Computed properties of Sr2ZnPBi (Cmc21)

The starting structure is a calculated one from the Open Quantum Materials Database.

r2SCAN: meta-GGA DFT (our DFT code), gave the structure
PBEsol: plane-wave DFT (our DFT code), relaxed for itself
MACE-MPA-0+D3(BJ): machine-learned potential, relaxed for itself
vdW-DF3-opt1: plane-wave DFT (Quantum ESPRESSO), relaxed for itself

Computing times, on virtual CPUs of a shared AMD EPYC server
Method | k-points | One run
r2SCAN (our DFT code) | 6×6×3 | 96 s on 1 CPU
PBEsol (our DFT code) | 6×6×3 | 66 s on 1 CPU
vdW-DF3-opt1 (Quantum ESPRESSO) | 6×6×3 | not given
r2SCAN+D3(BJ)-ATM (our DFT code) | 6×6×3 | 52 s on 1 CPU
HSE06 (our DFT code) | 3×3×2 | 1.8 min on 1 CPU
HSE06 (VASP) | 3×3×2 | not given
MACE-MPA-0+D3(BJ) | n/a | under 1 s on 1 CPU
One run is the wall time to compute the 10-atom cell from scratch, at fixed geometry with those k-points, plus any analysis of its bands, orbitals and charges, which differs between methods. Semilocal runs correct the energies, forces and stresses of HSE06 (our DFT code) and HSE06 (VASP) for a coarse k-mesh, and a single run's time leaves them out.

The formation energy's elemental references include orthorhombic P. vdW-DF3-opt1 is a nonlocal van der Waals functional of the third generation, whose exchange and kernel were fitted together to molecular dimers.

The crystal is orthorhombic (Cmc21). Its primitive cell in POSCAR format:
Sr2ZnPBi
1.0
2.219 -8.2294 0
2.219 8.2294 0
0 0 7.9975
P Zn Sr Bi
2 2 4 2
Direct
0.8418 0.1582 0.2377
0.1582 0.8418 0.7377
0.5938 0.4062 0.6628
0.4062 0.5938 0.1628
0.9686 0.0314 0.5021
0.0314 0.9686 0.0021
0.7704 0.2296 0.889
0.2296 0.7704 0.389
0.5799 0.4201 0.2926
0.4201 0.5799 0.7926

At 0 K, PBEsol finds no imaginary vibration at the zone centre.

Property | r2SCAN | PBEsol | MACE-MPA-0+D3(BJ) | vdW-DF3-opt1
Formation energy (eV/atom) | −0.955 | −0.815 | −0.803 | −0.859
Bulk modulus (GPa) | n/a | 41 | 42 | n/a
Shear modulus (GPa) | n/a | 24 | 22 | n/a